FeRu5 (P4/mmm)

This crystal was modelled from FeIr5 (P4/mmm) by replacing Ir by Ru.

Structure relaxed by r2SCAN in our DFT code. Also run on that structure: PBEsol+SOC (VASP). Relaxed separately: PBEsol (our DFT code).

Computing times, on virtual CPUs of a shared AMD EPYC server
Method | k-points | One run
r2SCAN (our DFT code) | 9×9×3 | 2.4 min on 1 CPU
PBEsol (our DFT code) | 9×9×3 | 76 s on 1 CPU
PBEsol+SOC (VASP) | 9×9×3 | not given
mBEEF (VASP) | 9×9×3 | not given
r2SCAN (our DFT code, second run) | 9×9×3 | 1.9 min on 1 CPU
PBEsol+DMFT (w2dynamics) | 18×18×4 | not given
One run is the wall time to compute the 12-atom cell from scratch, at fixed geometry with those k-points, plus any analysis of its bands, orbitals and charges, which differs between methods. DMFT's k-points and times are for primitive cells, which can have fewer atoms, and one run covers its bands and all the iterations of its loop.

r2SCAN tends to overstate a metal's moments. The density of states is a broadened average over interpolated bands, and can be 20% or more from the value at the Fermi level itself. Bulk FeRu5 was computed with one antiparallel order, which can lower its symmetry. At its relaxed geometry under PBEsol, the parallel order ends about 105 meV per magnetic atom higher, and no other order was tried. That test may not hold for r2SCAN, which finds much larger moments.

Tetragonal, P4/mmm (No. 123), with a = 2.686 Å, c = 11.057 Å
Fe 1a (0, 0, 0)
Ru 1d (1/2, 1/2, 1/2), 2g (0, 0, 0.3282), 2h (1/2, 1/2, 0.1598)

At 0 K, r2SCAN finds no imaginary vibration at the zone centre. In r2SCAN it is unstable against its elements.

Property | Method and value
Formation energy (eV/atom) | r2SCAN gives 0.126, PBEsol gives 0.113
Volume per atom (Å³) | r2SCAN gives 13.29, PBEsol gives 12.95
Bulk modulus (GPa) | PBEsol gives 308
Density of states within 0.4 eV of E_F (states/eV per atom) | r2SCAN gives 1.02, PBEsol gives 1.07, PBEsol+SOC gives 1.12
Shear modulus (GPa) | PBEsol gives 186
Debye temperature from elasticity (K) | PBEsol gives 554

It has no band gap in r2SCAN, and the states at the Fermi level are mainly Ru d. The hybrid HSE06 in our DFT code has no result, as its electronic state failed the program's own checks. Dynamical mean-field theory (PBEsol+DMFT in w2dynamics; U = 6.6 eV and J = 0.82 eV on Fe d; U = 4.7 eV and J = 0.62 eV on Ru d) describes the paramagnet at 600 K. Such results depend on U and J. The paramagnet is a metal whose quasiparticles are damped, so its mass enhancement is rough. It has a mass enhancement of 1.8 and unscreened d moments of up to 1.3 μB.